Computed properties of NaCu2PSe3S (Cm)

NaCu2PSe3S was derived from NaCu2PS4 (I-42m) by replacing 75% of the S by Se in an ordered pattern.

Method
We optimised the atoms and lattice with plane-wave HSE06 in our DFT code, keeping the symmetry. We then ran PBEsol+U (VASP; U = 5.2 eV on Cu d) on the result. For comparison we relaxed it with r2SCAN (our DFT code).

Computing times, on virtual CPUs of a shared Intel Xeon server
Method | k-points | One run
HSE06 (our DFT code) | 4×4×4 | 2.8 min on 2 CPUs
r2SCAN (our DFT code) | 6×6×6 | 4.5 min on 1 CPU
PBEsol+U (VASP) | 6×6×6 | not given
One run is the wall time to compute the 8-atom cell from scratch, at fixed geometry with those k-points, plus any analysis of its bands, orbitals and charges, which differs between methods. Semilocal runs correct the energies, forces and stresses of HSE06 (our DFT code) for a coarse k-mesh, and a single run's time leaves them out.

The formation energy's elemental references include orthorhombic P and the S8 molecule.

Structure
The crystal is monoclinic (Cm). Its primitive cell in POSCAR format:
NaCu2PSe3S
1.0
-3.0294 2.9767 4.726
2.9767 -3.0294 4.726
3.0951 3.0951 -4.7591
Na P Se S Cu
1 1 3 1 2
Direct
0.0238 0.0238 0.9976
0.5076 0.5076 0.0153
0.149 0.5733 0.9973
0.4453 0.4453 0.6098
0.5733 0.149 0.9973
0.8291 0.8291 0.4091
0.2225 0.7494 0.4868
0.7494 0.2225 0.4868

Na has 1 S at 2.74 and 3 Se at 2.86 to 2.89 Å; Cu has 1 S at 2.32 and 3 Se at 2.46 to 2.50 Å; P has 1 S at 2.06 and 3 Se at 2.22 Å.

Properties
Band gap (eV): HSE06 gives 2.23, r2SCAN gives 1.37, PBEsol+U gives 1.38
Formation energy (eV/atom): HSE06 gives −0.498, r2SCAN gives −0.467
Volume per atom (Å³): HSE06 gives 21.78, r2SCAN gives 21.38
Harmonic-mean electron mass (m_e): r2SCAN gives 0.219, PBEsol+U gives 0.194
Harmonic-mean hole mass (m_e): r2SCAN gives 0.74, PBEsol+U gives 0.73

In HSE06 the gap is indirect.

Stability
At 0 K, HSE06 finds no imaginary vibration at the zone centre.